Relaxed structures: TiCrCo4

In TiCrCo4, one Ti atom in 4 was replaced by Zr, Ta or W. All runs used one cell of 24 atoms, in which the atoms and the lattice relaxed.

Zr substituting for Ti in TiCrCo4 (F-43m), 1 in 4, spin-polarized, relaxed in PBE (VASP):
{"group": "P-43m", "cell": {"a": 6.674}, "sites": [["Co", "4e", 0.3758, 0.3758, 0.3758], ["Co", "12i", 0.1267, 0.1267, 0.3793], ["Cr", "4e", 0.254, 0.254, 0.746], ["Ti", "3c", 0, 0.5, 0.5], ["Zr", "1a", 0, 0, 0]]}

Ta substituting for Ti in TiCrCo4 (F-43m), 1 in 4, spin-polarized, relaxed in PBE (VASP):
{"group": "P-43m", "cell": {"a": 6.621}, "sites": [["Co", "4e", 0.3756, 0.3756, 0.3756], ["Co", "12i", 0.1246, 0.1246, 0.3759], ["Cr", "4e", 0.2509, 0.2509, 0.7491], ["Ta", "1a", 0, 0, 0], ["Ti", "3c", 0, 0.5, 0.5]]}

W substituting for Ti in TiCrCo4 (F-43m), 1 in 4, spin-polarized, relaxed in PBE (VASP):
{"group": "P-43m", "cell": {"a": 6.597}, "sites": [["Co", "4e", 0.3756, 0.3756, 0.3756], ["Co", "12i", 0.1237, 0.1237, 0.3745], ["Cr", "4e", 0.2478, 0.2478, 0.7522], ["Ti", "3c", 0, 0.5, 0.5], ["W", "1a", 0, 0, 0]]}
